Relaxed structures: RuCoAl2

The amount of Pt in RuCoAl2 was varied, by putting it in place of one Ru atom in cells of 32 and 16 atoms. In each cell the atoms and the lattice relaxed.

RuCoAl2 (I4/mmm), relaxed in r2SCAN (GPAW):
{"group": "I4/mmm", "cell": {"a": 4.119, "c": 11.711}, "sites": [["Al", "4c", 0, 0.5, 0], ["Al", "4d", 0, 0.5, 0.25], ["Co", "4e", 0, 0, 0.376], ["Ru", "4e", 0, 0, 0.1265]]}

Pt substituting for Ru in RuCoAl2 (I4/mmm), 12.5% Pt, relaxed in PBEsol (VASP):
{"group": "I4mm", "cell": {"a": 5.814, "c": 23.363}, "sites": [["Al", "8c", 0.2451, 0.2451, 0.7514], ["Al", "8c", 0.2453, 0.2453, 0.6237], ["Al", "8c", 0.2481, 0.2481, 0.3751], ["Al", "8c", 0.2491, 0.2491, 0.9999], ["Co", "2a", 0, 0, 0.0637], ["Co", "2a", 0, 0, 0.4376], ["Co", "2a", 0, 0, 0.5608], ["Co", "2a", 0, 0, 0.9376], ["Co", "4b", 0, 0.5, 0.1881], ["Co", "4b", 0, 0.5, 0.312], ["Pt", "2a", 0, 0, 0.1868], ["Ru", "2a", 0, 0, 0.3113], ["Ru", "2a", 0, 0, 0.6871], ["Ru", "2a", 0, 0, 0.815], ["Ru", "4b", 0, 0.5, 0.063], ["Ru", "4b", 0, 0.5, 0.4369]]}

Pt substituting for Ru in RuCoAl2 (I4/mmm), 25% Pt, relaxed in PBEsol (VASP):
16
Lattice="4.1244 0 -4.1244 4.1216 0 4.1216 -2.0622 -5.83 2.0622" pbc="T T T"
Ru 2.062 -4.363 -2.062
Al 4.084 -2.888 -2.054
Co 2.062 -1.422 -2.062
Al 4.124 -0.028 -2.103
Co 0 -4.387 0
Co 4.123 -4.375 -0.001
Al 2.07 -2.888 -0.04
Al 6.175 -2.888 0.037
Ru 0 -1.507 0
Ru 4.123 -1.431 -0.001
Al 2.022 -0.028 0
Al 6.224 -0.028 -0.003
Pt 2.061 -4.354 2.061
Al 4.162 -2.888 2.051
Co 2.061 -1.475 2.061
Al 4.122 -0.028 2.1

Pt substituting for Ru in RuCoAl2 (I4/mmm), 25% Pt, relaxed in r2SCAN (GPAW):
16
Lattice="4.1392 0 -4.1392 4.1357 0 4.1357 -2.0696 -5.8489 2.0696" pbc="T T T"
Ru 2.07 -4.375 -2.07
Al 4.096 -2.896 -2.062
Co 2.07 -1.423 -2.07
Al 4.138 -0.03 -2.112
Co 0 -4.406 0
Co 4.137 -4.395 -0.002
Al 2.077 -2.896 -0.043
Al 6.198 -2.896 0.039
Ru 0 -1.514 0
Ru 4.137 -1.44 -0.002
Al 2.028 -0.03 -0.001
Al 6.247 -0.03 -0.003
Pt 2.068 -4.363 2.068
Al 4.178 -2.896 2.059
Co 2.068 -1.474 2.068
Al 4.137 -0.03 2.108
